Monoclinic Mg3Zn3GeO8 from first principles

This crystal was derived from Mg6GeO8 (Fm-3m) by replacing 50% of the Mg by Zn in an ordered pattern.

r2SCAN: meta-GGA DFT (our DFT code), gave the structure
HSE06: hybrid DFT (our DFT code), at the r2SCAN geometry
PBEsol: plane-wave DFT (our DFT code), relaxed for itself

Computing times, on virtual CPUs of a shared AMD EPYC server
Method | k-points | One run
r2SCAN (our DFT code) | 6×6×6 | 96 s on 1 CPU
PBEsol (our DFT code) | 6×6×6 | 68 s on 1 CPU
r2SCAN+D3(BJ)-ATM (our DFT code) | 6×6×6 | 58 s on 1 CPU
MVS (VASP) | 6×6×6 | not given
HSE06 (our DFT code) | 3×3×3 | 48 s on 1 CPU
DD-RSH-CAM (our DFT code) | 3×3×3 | 64 s on 1 CPU
One run is the wall time to compute the 15-atom cell from scratch, at fixed geometry with those k-points, plus any analysis of its bands, orbitals and charges, which differs between methods. One run of DD-RSH-CAM (our DFT code) leaves out the run for its permittivity.

The crystal is monoclinic (C2/m). Its primitive cell in fractional coordinates:
a, b, c = 5.974, 5.965, 5.97 Å; α, β, γ = 60.07°, 59.99°, 60.01°
O 0.2472 0.2528 0.2472
O 0.7528 0.7472 0.7528
O 0.7754 0.2282 0.2246
O 0.2246 0.7718 0.7754
O 0.2257 0.7743 0.2257
O 0.7743 0.2257 0.7743
O 0.2243 0.2266 0.7757
O 0.7757 0.7734 0.2243
Zn 0.5 0 0
Zn 0.5 0 0.5
Zn 0 0.5 0.5
Mg 0 0.5 0
Mg 0.5 0.5 0
Mg 0 0 0.5
Ge 0 0 0

Mg has 6 O at 2.09 to 2.12 Å; Zn has 6 O at 2.11 to 2.14 Å; Ge has 6 O at 1.90 to 1.91 Å.

At 0 K, r2SCAN finds no imaginary vibration at the zone centre.

Property | r2SCAN | HSE06 | PBEsol
Band gap (eV) | 2.78 | 4.00 | 2.02
Formation energy (eV/atom) | −2.190 | n/a | −2.030
Volume per atom (Å³) | 10.03 | n/a | 10.07
Mean static permittivity | 12.2 | n/a | 13.2
Bulk modulus (GPa) | n/a | n/a | 153
Harmonic-mean electron mass (m_e) | 0.298 | n/a | 0.274

In r2SCAN the gap is direct; the valence edge is mainly O p and Zn d; the conduction edge is mainly Zn s and O s. The hybrid DD-RSH-CAM in our DFT code disagrees on the band gap, giving 6.03 eV.